Orthorhombic Cr3Ir13 from first principles

This crystal was derived from Fe3Ir13 (Amm2) by replacing Fe by Cr.

How was it computed?
Structure relaxed by r2SCAN in our DFT code. Relaxed separately: the hybrid HSE06 (our DFT code) and the machine-learned potential PET-OMat-S.

Computing times, on virtual CPUs of a shared AMD EPYC server
Method | k-points | One run
r2SCAN (our DFT code) | 4×6×6 | 2.6 min on 4 CPUs
TM (VASP) | 4×6×6 | not given
r2SCAN+rVV10 (our DFT code) | 4×6×6 | 2 min on 2 CPUs
HSE06 (our DFT code) | 4×6×6 | 2.6 min on 16 CPUs
PET-OMat-S | n/a | under 1 s on 1 CPU
PBEsol+DMFT (w2dynamics) | 6×6×4 | not given
One run is the wall time to compute the 16-atom cell from scratch, at fixed geometry with those k-points, plus any analysis of its bands, orbitals and charges, which differs between methods. DMFT's k-points and times are for primitive cells, which can have fewer atoms, and one run covers its bands and all the iterations of its loop.

r2SCAN tends to overstate a metal's moments. HSE06 tends to make a metal's bands too wide and its moments too large, so a GGA is often nearer to measurement. Bulk Cr3Ir13 was computed with parallel spins. At its relaxed geometry under PBEsol, the lower of two antiparallel starts ends within 15 meV per magnetic atom, so the true order is left open. That test may not hold for r2SCAN, which finds much larger moments.

Where are the atoms?
Orthorhombic, Amm2 (No. 38), with a = 7.663 Å, b = 7.615 Å, c = 7.652 Å
Cr 2a (0, 0, 0.005), 4c (0.255, 0, 0.744)
Ir 2a (0, 0, 0.499), 2b (1/2, 0, 0.997), 2b (1/2, 0, 0.503), 4c (0.246, 0, 0.245), 4d (0, 0.256, 0.252), 4e (1/2, 0.249, 0.248), 8f (0.249, 0.252, 0.497)

What does the calculation predict?
Method | Formation energy (eV/atom) | Spin moment per atom (μB) | Volume per atom (Å³) | Bulk modulus (GPa)
r2SCAN | −0.117 | 0.34 | 13.95 | 316
HSE06 | −0.082 | 0.41 | 13.91 | n/a
PET-OMat-S | −0.113 | n/a | 14.06 | 294

It has no band gap in r2SCAN, and the states at the Fermi level are mainly Ir d and Cr d. It has none in HSE06 either. With 6×8×8 k-points in place of 4×6×6, r2SCAN gives a spin moment per atom of 0.31 μB. LDA in the program VASP disagrees on the spin moment per atom, giving 0.00 μB. Local-orbital LDA in the program SIESTA disagrees on the spin moment per atom, giving 0.13 μB. Dynamical mean-field theory (PBEsol+DMFT in w2dynamics; U = 4.5 eV and J = 0.7 eV on Cr d) describes the paramagnet at 600 K. Such results depend on U and J. The paramagnet is a Fermi liquid. It has a mass enhancement of 1.3 and unscreened d moments of up to 0.9 μB.

What is known of its stability?
At 0 K, PET-OMat-S finds no imaginary vibration in a supercell of 64 atoms.